Trigonal CoBi2O6 from first principles

This crystal was derived from CoAs2O6 (P-31m) by replacing As by Bi.

Method
The geometry is from r2SCAN (VASP, 520 eV cutoff) under symmetry constraints. Values from PBEsol (VASP) and the machine-learned potential SevenNet-l3i5 follow a separate relaxation.

Computing times, on virtual CPUs of a shared Intel Xeon server
Method | k-points | One run
r2SCAN (VASP) | 8×8×7 | not given
PBEsol (VASP) | 8×8×7 | not given
LAK (VASP) | 8×8×7 | not given
r2SCAN+SOC (VASP) | 8×8×7 | not given
HSE06 (VASP) | 8×8×8 | not given
SevenNet-l3i5 | n/a | under 1 s on 1 CPU
PBEsol+DMFT (w2dynamics) | 10×8×8 | 12 min on 8 CPUs
One run is the wall time to compute the 9-atom cell from scratch, at fixed geometry with those k-points, plus any analysis of its bands, orbitals and charges, which differs between methods. HSE06 (VASP) takes its exact exchange from every second k-point along each axis. DMFT's k-points and times are for primitive cells, which can have fewer atoms, and one run covers its bands and all the iterations of its loop.

r2SCAN tends to overstate a metal's moments. r2SCAN often misses the gap of magnetic compounds like this one. The density of states is a broadened average over interpolated bands, and can be 20% or more from the value at the Fermi level itself. Bulk CoBi2O6 was computed with parallel spins. At its relaxed geometry under PBEsol, one antiparallel start ends about 30 meV per magnetic atom higher, and no other order was tried. That test may not hold for r2SCAN, which finds much larger moments.

Structure
data_CoBi2O6
_symmetry_space_group_name_H-M 'P-31m'
_symmetry_Int_Tables_number 162
_cell_length_a 5.465
_cell_length_b 5.465
_cell_length_c 4.38
_cell_angle_alpha 90
_cell_angle_beta 90
_cell_angle_gamma 120
loop_
_atom_site_label
_atom_site_fract_x
_atom_site_fract_y
_atom_site_fract_z
O1 0 0.3325 0.2458
Co1 0 0 0
Bi1 0.3333 0.6667 0.5

Properties
Property | Method and value
Formation energy (eV/atom) | r2SCAN gives −0.888
Spin moment per atom (μB) | r2SCAN gives 0.34, PBEsol gives 0.17
Volume per atom (Å³) | r2SCAN gives 12.59, SevenNet-l3i5 gives 13.38
Bulk modulus (GPa) | r2SCAN gives 130, SevenNet-l3i5 gives 89
Density of states at E_F (states/eV per atom) | r2SCAN gives 0.27, PBEsol gives 0.63
Shear modulus (GPa) | r2SCAN gives 44, SevenNet-l3i5 gives 28

It has no band gap in r2SCAN, and the states at the Fermi level are mainly Co d. Dynamical mean-field theory (PBEsol+DMFT in w2dynamics; U = 8.1 eV and J = 0.88 eV on Co d; a static U of 8 eV on O p) describes the paramagnet at 600 K. Such results depend on U and J, and a gap is typically 0.6 eV off. The paramagnet is an insulator, whose states are 74% Co d just below the gap and 27% just above. It has a gap of about 0.2 eV and unscreened d moments of up to 2.8 μB.

Stability
At 0 K, SevenNet-l3i5 finds no imaginary vibration in a supercell of 72 atoms.